Relaxed structures: Co3NiSi8

Biaxial strain was applied to Co3NiSi8 in the (001) plane. Positive strain is tensile. Indices refer to the conventional cell of the ordered crystal (Pmmm). On the cubic axes of the simpler crystal in which Co and Ni aren't told apart, (001) is of the type {110}. The atoms and the rest of the lattice relaxed, so that the only stress is the imposed one.

Co3NiSi8 (Pmmm), relaxed in PBEsol (VASP):
{"group": "Pmmm", "cell": {"a": 3.761, "b": 5.324, "c": 7.53}, "sites": [["Co", "1f", 0.5, 0.5, 0], ["Co", "2q", 0, 0, 0.2518], ["Ni", "1h", 0.5, 0.5, 0.5], ["Si", "2m", 0, 0.2489, 0], ["Si", "2n", 0, 0.2471, 0.5], ["Si", "4v", 0.5, 0.248, 0.2462]]}

Co3NiSi8 (Pmmm), +1% biaxial strain in the (001) plane, relaxed in PBEsol (VASP):
{"group": "Pmmm", "cell": {"a": 3.799, "b": 5.377, "c": 7.469}, "sites": [["Co", "1f", 0.5, 0.5, 0], ["Co", "2q", 0, 0, 0.2516], ["Ni", "1h", 0.5, 0.5, 0.5], ["Si", "2m", 0, 0.2513, 0], ["Si", "2n", 0, 0.2493, 0.5], ["Si", "4v", 0.5, 0.2454, 0.2462]]}

Co3NiSi8 (Pmmm), +2% biaxial strain in the (001) plane, relaxed in PBEsol (VASP):
{"group": "Pmmm", "cell": {"a": 3.837, "b": 5.43, "c": 7.402}, "sites": [["Co", "1f", 0.5, 0.5, 0], ["Co", "2q", 0, 0, 0.2514], ["Ni", "1h", 0.5, 0.5, 0.5], ["Si", "2m", 0, 0.2541, 0], ["Si", "2n", 0, 0.252, 0.5], ["Si", "4v", 0.5, 0.2424, 0.2461]]}

Co3NiSi8 (Pmmm), +3% biaxial strain in the (001) plane, relaxed in PBEsol (VASP):
{"group": "Pmmm", "cell": {"a": 3.874, "b": 5.483, "c": 7.336}, "sites": [["Co", "1f", 0.5, 0.5, 0], ["Co", "2q", 0, 0, 0.2513], ["Ni", "1h", 0.5, 0.5, 0.5], ["Si", "2m", 0, 0.2568, 0], ["Si", "2n", 0, 0.2546, 0.5], ["Si", "4v", 0.5, 0.2395, 0.2461]]}

Co3NiSi8 (Pmmm), +3% biaxial strain in the (001) plane, other dimensions held, relaxed in PBEsol (VASP):
{"group": "Pmmm", "cell": {"a": 3.874, "b": 5.483, "c": 7.53}, "sites": [["Co", "1f", 0.5, 0.5, 0], ["Co", "2q", 0, 0, 0.2514], ["Ni", "1h", 0.5, 0.5, 0.5], ["Si", "2m", 0, 0.2528, 0], ["Si", "2n", 0, 0.2504, 0.5], ["Si", "4v", 0.5, 0.2434, 0.2459]]}
